Relaxed structures: In4TeS3

In In4TeS3, one Te atom in 4 was replaced by Se, Sb or Bi. All runs used one cell of 32 atoms, in which the atoms and the lattice relaxed.

Se substituting for Te in In4TeS3 (Pm), 1 in 4, relaxed in r2SCAN:
32
Lattice="9.7709 0 0.099 4.8855 -8.127 0.0495 4.7825 0 -10.8009" pbc="T T T"
In 10.287 -8.108 -9.396
In 10.287 -4.083 -9.396
In 15.216 -8.114 -9.336
In 15.216 -4.076 -9.336
S 11.833 -6.095 -8.952
S 16.758 -6.095 -8.953
S 6.938 -2.017 -9.036
S 11.824 -2.047 -8.987
S 4.488 -0.006 -7.083
S 9.374 -4.057 -7.034
S 14.27 -4.062 -6.992
S 9.385 -0.001 -7.042
In 7.857 -6.095 -6.689
In 7.842 -2.027 -6.694
In 12.749 -6.095 -6.604
In 12.728 -2.036 -6.644
In 6.589 -6.095 -4.204
In 6.594 -2.035 -4.193
In 11.479 -2.028 -4.144
In 11.603 -6.095 -4.04
S 10.027 -8.091 -3.651
S 5.064 -4.07 -3.737
S 10.028 -4.1 -3.651
S 14.835 -8.12 -3.638
Te 2.584 -2.039 -1.576
Te 7.468 -6.095 -1.533
Se 12.452 -6.095 -1.53
Te 7.469 -2.024 -1.526
In 4.463 -4.145 -1.246
In 9.426 -4.054 -1.174
In 4.541 -0.009 -1.224
In 14.234 -8.046 -1.147

Se substituting for Te in In4TeS3 (Pm), 1 in 4, relaxed in PBEsol:
32
Lattice="9.0757 0 0.0655 4.5378 -8.079 0.0328 4.4796 0 -10.8354" pbc="T T T"
In 9.565 -8.066 -9.431
In 14.148 -8.059 -9.372
In 9.565 -4.053 -9.431
In 14.148 -4.06 -9.372
S 11.178 -6.059 -9.103
S 15.755 -6.059 -9.072
S 6.631 -2.012 -9.144
S 11.169 -2.028 -9.112
S 8.9 -4.035 -6.998
S 13.421 -4.039 -6.969
S 4.362 -0.005 -7.031
S 8.883 -0.001 -7.001
In 7.341 -6.059 -6.715
In 11.841 -6.059 -6.677
In 7.31 -2.024 -6.728
In 11.847 -2.016 -6.695
In 6.098 -6.059 -4.243
In 6.104 -2.029 -4.229
In 10.642 -2.011 -4.196
In 10.763 -6.059 -4.112
S 9.156 -8.046 -3.75
S 4.53 -4.053 -3.809
S 9.156 -4.072 -3.75
S 13.606 -8.065 -3.744
Te 2.279 -1.997 -1.552
Te 6.82 -6.059 -1.533
Se 11.397 -6.059 -1.538
Te 6.817 -2.042 -1.519
In 4.174 -4.121 -1.267
In 8.856 -8.072 -1.218
In 13.25 -7.998 -1.201
In 8.856 -4.046 -1.218

Sb substituting for Te in In4TeS3 (Pm), 1 in 4, relaxed in r2SCAN:
32
Lattice="9.5254 0 0.143 4.7627 -8.1837 0.0715 4.6142 0 -10.8969" pbc="T T T"
In 5.271 -0.001 -9.519
In 10.033 -4.09 -9.448
In 9.991 -0.025 -9.412
In 14.754 -4.067 -9.341
S 11.584 -6.138 -9.068
S 6.802 -2.052 -9.107
S 16.278 -6.138 -8.993
S 11.564 -2.04 -9.035
S 9.152 -8.168 -7.071
S 9.152 -4.108 -7.071
S 13.89 -4.082 -6.975
S 9.127 -0.01 -7.047
In 7.611 -6.138 -6.747
In 12.335 -6.138 -6.667
In 7.619 -2.071 -6.719
In 12.382 -2.021 -6.648
In 6.392 -6.138 -4.214
In 6.41 -2.089 -4.193
In 11.221 -6.138 -4.113
In 11.172 -2.003 -4.121
S 4.917 -0.038 -3.789
S 4.87 -4.119 -3.722
S 9.68 -4.054 -3.718
S 14.395 -8.156 -3.579
Te 2.51 -1.986 -1.573
Te 7.276 -6.138 -1.534
Te 7.273 -2.106 -1.501
Sb 11.909 -6.138 -1.385
In 9.315 -8.125 -1.191
In 9.315 -4.151 -1.191
In 4.356 -4.133 -1.184
In 13.881 -8.142 -1.041

Sb substituting for Te in In4TeS3 (Pm), 1 in 4, relaxed in PBEsol:
32
Lattice="9.0036 0 0.1003 4.5018 -8.0806 0.0502 4.4106 0 -10.9221" pbc="T T T"
In 9.493 -4.034 -9.451
In 4.991 -0.006 -9.502
In 13.931 -4.019 -9.389
In 9.429 -0.022 -9.439
S 11.115 -6.06 -9.171
S 6.592 -2.029 -9.204
S 11.094 -2.011 -9.154
S 15.538 -6.06 -9.137
S 8.805 -8.067 -7.029
S 8.805 -4.054 -7.029
S 13.294 -4.032 -6.961
S 8.793 -0.009 -7.011
In 7.203 -6.06 -6.795
In 7.221 -2.036 -6.763
In 11.683 -6.06 -6.715
In 11.723 -2.004 -6.713
In 6.027 -6.06 -4.265
In 10.611 -6.06 -4.157
In 6.044 -2.043 -4.244
In 10.546 -1.997 -4.193
S 4.499 -0.023 -3.852
S 4.47 -4.052 -3.805
S 9.001 -4.017 -3.802
S 13.474 -8.069 -3.705
Te 2.27 -1.98 -1.561
Te 6.766 -6.06 -1.543
Te 6.772 -2.06 -1.511
Sb 11.215 -6.06 -1.416
In 8.873 -8.035 -1.239
In 4.25 -4.08 -1.226
In 8.873 -4.086 -1.239
In 13.254 -8.041 -1.125

Bi substituting for Te in In4TeS3 (Pm), 1 in 4, relaxed in r2SCAN:
32
Lattice="9.8289 0 0.13 4.9144 -8.0521 0.065 4.7773 0 -10.908" pbc="T T T"
In 5.48 -0.016 -9.504
In 10.395 -4.011 -9.439
In 15.193 -4.006 -9.359
In 10.278 -0.02 -9.424
S 11.941 -6.039 -9.078
S 6.99 -2.042 -9.091
S 16.748 -6.039 -8.993
S 11.905 -1.984 -9.026
S 9.422 -8.044 -7.103
S 9.422 -4.035 -7.103
S 9.39 -0.001 -7.062
S 14.304 -4.025 -6.997
In 7.867 -6.039 -6.784
In 12.721 -6.039 -6.683
In 7.869 -2.027 -6.726
In 12.784 -1.999 -6.661
In 6.653 -6.039 -4.265
In 11.543 -6.039 -4.156
In 6.618 -2.005 -4.218
In 11.532 -2.021 -4.153
S 5.041 -0.03 -3.784
S 5.125 -4.042 -3.742
S 9.955 -3.996 -3.719
S 14.954 -8.036 -3.612
Te 7.527 -6.039 -1.573
Te 2.616 -2.119 -1.595
Te 7.53 -1.907 -1.53
Bi 12.256 -6.039 -1.389
In 4.701 -4.139 -1.214
In 9.521 -4.001 -1.173
In 4.606 -0.025 -1.238
In 14.53 -7.939 -1.084

Bi substituting for Te in In4TeS3 (Pm), 1 in 4, relaxed in PBEsol:
32
Lattice="9.171 0 0.0966 4.5855 -8.0288 0.0483 4.495 0 -10.9302" pbc="T T T"
In 5.111 -0.02 -9.491
In 9.696 -3.995 -9.443
In 14.179 -3.997 -9.397
In 9.594 -0.018 -9.445
S 11.302 -6.022 -9.181
S 6.696 -2.036 -9.193
S 15.796 -6.022 -9.128
S 11.281 -1.979 -9.145
S 8.948 -8.018 -7.041
S 8.948 -4.025 -7.041
S 13.513 -4.009 -6.973
S 8.927 -0.006 -7.021
In 7.345 -6.022 -6.808
In 7.359 -2.021 -6.765
In 11.893 -6.022 -6.729
In 11.945 -1.993 -6.716
In 6.137 -6.022 -4.301
In 6.142 -2.013 -4.263
In 10.768 -6.022 -4.191
In 10.728 -2.001 -4.215
S 4.588 -4.021 -3.811
S 9.153 -3.99 -3.799
S 4.568 -0.025 -3.848
S 13.759 -8.023 -3.715
Te 6.911 -6.022 -1.579
Te 2.325 -2.048 -1.579
Te 6.91 -1.966 -1.531
Bi 11.432 -6.022 -1.402
In 8.98 -8.026 -1.223
In 4.469 -4.056 -1.232
In 8.98 -4.017 -1.223
In 13.64 -7.987 -1.136
